Relaxed structures: Ga8As3Sb5

One point defect at a time was put into Ga8As3Sb5: Ga vacancy (site 6 of 8); As vacancy (site 1 of 3). The perfect cell has 32 atoms. Its lattice was held, and the atoms relaxed.

A neutral Ga vacancy (site 6 of 8) in Ga8As3Sb5 (P1), 32-atom cell, relaxed in r2SCAN:
31
Lattice="-0.6406 4.2186 7.2779 0.6428 4.2202 -7.2786 -13.823 -2.1132 -0.0021" pbc="T T T"
As -12.447 2.112 -4.828
Ga -9.961 2.074 -4.612
Sb -2.114 2.096 -3.856
Ga -13.251 4.221 -3.61
Sb -5.816 4.218 -2.988
Ga -3.177 4.219 -2.753
Sb -9.531 2.337 -1.963
Ga -6.912 2.144 -1.809
Ga -6.913 6.288 -1.807
As -12.613 4.219 -1.17
As -12.805 -0.002 -1.133
Ga -10.337 -0.003 -0.849
Sb -2.479 -0.012 -0.229
Sb -2.474 4.233 -0.233
Ga -13.603 2.171 -0.049
Ga -13.603 6.265 -0.048
Sb -6.172 2.129 0.71
Sb -6.187 6.305 0.713
Ga -3.515 2.113 0.914
Ga -3.541 6.329 0.924
As -9.77 4.214 1.521
As -9.764 -0.002 1.585
Ga -7.299 0.001 1.785
Ga -7.357 4.213 1.836
As -13.083 2.103 2.447
Ga -10.602 2.139 2.666
Sb -2.76 2.119 3.42
Ga -13.892 4.213 3.626
Sb -6.523 4.213 4.343
Ga -3.869 4.216 4.54
Sb -10.174 1.876 5.315

A neutral Ga vacancy (site 6 of 8) in Ga8As3Sb5 (P1), 32-atom cell, relaxed in PBEsol:
31
Lattice="-0.6355 4.209 7.2518 0.6309 4.2076 -7.2513 -13.7845 -2.0966 -0.0153" pbc="T T T"
As -12.414 2.119 -4.825
Ga -9.925 2.069 -4.59
Sb -2.108 2.089 -3.842
Ga -13.202 4.223 -3.602
Sb -5.813 4.21 -2.982
Ga -3.181 4.209 -2.744
Sb -9.562 2.413 -1.927
Ga -6.938 2.15 -1.806
Ga -6.945 6.265 -1.807
As -12.488 4.222 -1.179
As -12.759 0.01 -1.145
Ga -10.284 0.002 -0.879
Sb -2.453 -0.013 -0.235
Sb -2.448 4.228 -0.234
Ga -13.537 2.185 -0.068
Ga -13.544 6.252 -0.069
Sb -6.149 2.134 0.699
Sb -6.177 6.29 0.701
Ga -3.496 2.109 0.91
Ga -3.541 6.314 0.917
As -9.777 4.213 1.437
As -9.749 0.009 1.569
Ga -7.288 0.009 1.768
Ga -7.366 4.206 1.816
As -13.037 2.106 2.423
Ga -10.554 2.153 2.668
Sb -2.737 2.122 3.417
Ga -13.841 4.212 3.599
Sb -6.54 4.207 4.323
Ga -3.888 4.21 4.521
Sb -10.202 1.794 5.332

A neutral As vacancy (site 1 of 3) in Ga8As3Sb5 (P1), 32-atom cell, relaxed in r2SCAN:
31
Lattice="-0.6406 4.2186 7.2779 0.6428 4.2202 -7.2786 -13.823 -2.1132 -0.0021" pbc="T T T"
As -12.423 2.067 -4.829
Ga -9.956 2.129 -4.53
Sb -2.131 2.091 -3.882
Sb -5.786 4.222 -2.964
Ga -3.14 4.203 -2.727
Sb -9.544 2.269 -1.913
Ga -6.898 2.166 -1.786
Ga -6.899 6.268 -1.774
As -12.761 0.001 -1.108
Ga -10.318 -0.01 -0.842
Ga -11.145 4.193 -0.575
Sb -2.339 -0.044 -0.26
Sb -2.29 4.274 -0.251
Ga -13.341 2.274 -0.092
Ga -13.381 6.182 -0.094
Sb -6.12 2.118 0.702
Sb -6.147 6.316 0.722
Ga -3.413 2.122 0.818
Ga -3.486 6.323 0.873
As -9.725 -0.001 1.605
As -9.825 4.211 1.647
Ga -7.248 0.007 1.807
Ga -7.319 4.206 1.781
As -13.043 2.153 2.449
Ga -10.588 2.082 2.762
Ga -14.037 0.008 3.092
Sb -2.824 2.129 3.383
Ga -13.941 4.207 3.703
Sb -6.585 4.213 4.328
Ga -3.895 4.24 4.555
Sb -10.189 1.922 5.38

A neutral As vacancy (site 1 of 3) in Ga8As3Sb5 (P1), 32-atom cell, relaxed in PBEsol:
31
Lattice="-0.6355 4.209 7.2518 0.6309 4.2076 -7.2513 -13.7845 -2.0966 -0.0153" pbc="T T T"
As -12.396 2.064 -4.823
Ga -9.93 2.131 -4.512
Sb -2.123 2.081 -3.873
Ga -13.255 -0.003 -3.566
Sb -5.769 4.216 -2.961
Ga -3.13 4.187 -2.714
Sb -9.54 2.31 -1.897
Ga -6.903 2.171 -1.786
Ga -6.903 6.252 -1.776
As -12.73 0.01 -1.105
Ga -10.284 0 -0.864
Ga -11.21 4.201 -0.564
Sb -2.303 -0.047 -0.265
Sb -2.257 4.266 -0.248
Ga -13.277 2.297 -0.116
Ga -13.316 6.147 -0.117
Sb -6.085 2.118 0.692
Sb -6.127 6.307 0.713
Ga -3.384 2.115 0.804
Ga -3.476 6.308 0.861
As -9.701 0.008 1.584
As -9.813 4.21 1.622
Ga -7.233 0.016 1.79
Ga -7.313 4.198 1.75
As -13.004 2.164 2.424
Ga -10.553 2.085 2.748
Ga -13.995 0.02 3.084
Sb -2.823 2.129 3.372
Sb -6.584 4.211 4.3
Ga -3.901 4.236 4.541
Sb -10.174 1.896 5.364
